Relaxed structures: FeO

In FeO, every Fe atom was replaced by Mn, Co or Ni. Each began in the structure of FeO, and the atoms and the lattice relaxed within its symmetry.

MnO (P63/mmc), spin-polarized, relaxed in PBE:
{"group": "P6_3/mmc", "cell": {"a": 3.077, "c": 5.299}, "sites": [["Mn", "2a", 0, 0, 0], ["O", "2c", "1/3", "2/3", 0.25]]}

CoO (P63/mmc), spin-polarized, relaxed in PBE:
{"group": "P6_3/mmc", "cell": {"a": 2.818, "c": 5.376}, "sites": [["Co", "2a", 0, 0, 0], ["O", "2c", "1/3", "2/3", 0.25]]}

NiO (P63/mmc), spin-polarized, relaxed in PBE:
{"group": "P6_3/mmc", "cell": {"a": 2.913, "c": 5.054}, "sites": [["Ni", "2a", 0, 0, 0], ["O", "2c", "1/3", "2/3", 0.25]]}

CoO (P63/mmc), held on the lattice of FeO, spin-polarized, relaxed in PBE:
{"group": "P6_3/mmc", "cell": {"a": 2.85, "c": 5.477}, "sites": [["Co", "2a", 0, 0, 0], ["O", "2c", "1/3", "2/3", 0.25]]}
